Computed properties of La4RhIn (C2/c)

The starting structure is a calculated one from the Alexandria database (agm003746316).

Method
The geometry is from r2SCAN (our DFT code, 500 eV cutoff) under symmetry constraints. Single-point runs followed with the hybrid HSE06 (our DFT code). Values from PBEsol (our DFT code) follow a separate relaxation.

Computing times, on virtual CPUs of a shared AMD EPYC server
Method | k-points | One run
r2SCAN (our DFT code) | 5×5×6 | 93 s on 2 CPUs
r2SCAN (VASP) | 5×5×6 | not given
PBEsol (our DFT code) | 5×5×6 | 2 min on 1 CPU
r2SCAN+SOC (our DFT code) | 5×5×6 | 2.9 min on 4 CPUs
HISS (our DFT code) | 5×5×6 | 2.1 min on 12 CPUs
HSE06 (our DFT code) | 5×5×6 | 1.8 min on 12 CPUs
One run is the wall time to compute the 12-atom cell from scratch, at fixed geometry with those k-points, plus any analysis of its bands, orbitals and charges, which differs between methods.

HSE06 tends to make a metal's bands too wide and its moments too large, so a GGA is often nearer to measurement. The density of states is a broadened average over interpolated bands, and can be 20% or more from the value at the Fermi level itself.

Structure
The crystal is monoclinic (C2/c). Its primitive cell in POSCAR format:
La4RhIn
1.0
4.5093 -7.3138 -0.0519
4.5093 7.3138 -0.0519
-2.5847 0 5.6966
Rh In La
2 2 8
Direct
0.9949 0.0051 0.25
0.0051 0.9949 0.75
0.381 0.619 0.25
0.619 0.381 0.75
0.9266 0.3037 0.0757
0.0734 0.6963 0.9243
0.6963 0.0734 0.4243
0.3037 0.9266 0.5757
0.8004 0.6602 0.3522
0.1996 0.3398 0.6478
0.3398 0.1996 0.1478
0.6602 0.8004 0.8522

Properties
Property | r2SCAN | HSE06 | PBEsol
Formation energy (eV/atom) | −0.513 | n/a | −0.422
Volume per atom (Å³) | 31.15 | n/a | 29.05
Bulk modulus (GPa) | n/a | n/a | 37
Density of states within 0.4 eV of E_F (states/eV per atom) | 0.95 | 0.78 | 1.06
Shear modulus (GPa) | n/a | n/a | 14

It has no band gap in r2SCAN. It has none in HISS or HSE06 either. The machine-learned potential MACE-MPA-0 has no result, as it relaxes the parent to another structure.

Stability
At 0 K, PBEsol finds no imaginary vibration at the zone centre.